Relaxed structures: Sr2PtZn

The crystal structure of Sr2PtZn was changed from R3m to Amm2 or P4/mmm. The composition was held, and the atoms and the lattice relaxed within each structure's symmetry.

Sr2PtZn (R3m), relaxed in LDA (VASP):
{"group": "R3m", "cell": {"a": 4.35, "c": 22.47}, "sites": [["Pt", "3a", 0, 0, 0.4186], ["Sr", "3a", 0, 0, 0.0001], ["Sr", "3a", 0, 0, 0.1711], ["Zn", "3a", 0, 0, 0.7524]]}

Sr2PtZn (R3m), relaxed in rSCAN (VASP):
{"group": "R3m", "cell": {"a": 4.422, "c": 23.647}, "sites": [["Pt", "3a", 0, 0, 0.4187], ["Sr", "3a", 0, 0, 0.0012], ["Sr", "3a", 0, 0, 0.17], ["Zn", "3a", 0, 0, 0.7522]]}

Sr2PtZn (R3m), relaxed in MS-B86bl (VASP):
{"group": "R3m", "cell": {"a": 4.425, "c": 23.896}, "sites": [["Pt", "3a", 0, 0, 0.4189], ["Sr", "3a", 0, 0, 0.0013], ["Sr", "3a", 0, 0, 0.1702], ["Zn", "3a", 0, 0, 0.7517]]}

Sr2PtZn (Amm2), relaxed in LDA (VASP):
{"group": "Amm2", "cell": {"a": 4.335, "b": 4.392, "c": 11.119}, "sites": [["Pt", "2a", 0, 0, 0.2976], ["Sr", "2a", 0, 0, 0.0009], ["Sr", "2b", 0.5, 0, 0.7168], ["Zn", "2b", 0.5, 0, 0.4148]]}

Sr2PtZn (Amm2), relaxed in MS-B86bl (VASP):
{"group": "Amm2", "cell": {"a": 4.45, "b": 4.572, "c": 11.601}, "sites": [["Pt", "2a", 0, 0, 0.3029], ["Sr", "2a", 0, 0, 0.9992], ["Sr", "2b", 0.5, 0, 0.7179], ["Zn", "2b", 0.5, 0, 0.4102]]}

Sr2PtZn (P4/mmm), relaxed in PBEsol (our DFT code):
{"group": "P4/mmm", "cell": {"a": 3.731, "c": 7.372}, "sites": [["Pt", "1c", 0.5, 0.5, 0], ["Sr", "2g", 0, 0, 0.232], ["Zn", "1d", 0.5, 0.5, 0.5]]}

Sr2PtZn (P4/mmm), relaxed in LDA (VASP):
{"group": "P4/mmm", "cell": {"a": 3.684, "c": 7.257}, "sites": [["Pt", "1c", 0.5, 0.5, 0], ["Sr", "2g", 0, 0, 0.2335], ["Zn", "1d", 0.5, 0.5, 0.5]]}

Sr2PtZn (P4/mmm), relaxed in rSCAN (VASP):
{"group": "P4/mmm", "cell": {"a": 3.789, "c": 7.473}, "sites": [["Pt", "1c", 0.5, 0.5, 0], ["Sr", "2g", 0, 0, 0.2326], ["Zn", "1d", 0.5, 0.5, 0.5]]}

Sr2PtZn (P4/mmm), relaxed in MS-B86bl (VASP):
{"group": "P4/mmm", "cell": {"a": 3.826, "c": 7.558}, "sites": [["Pt", "1c", 0.5, 0.5, 0], ["Sr", "2g", 0, 0, 0.2308], ["Zn", "1d", 0.5, 0.5, 0.5]]}
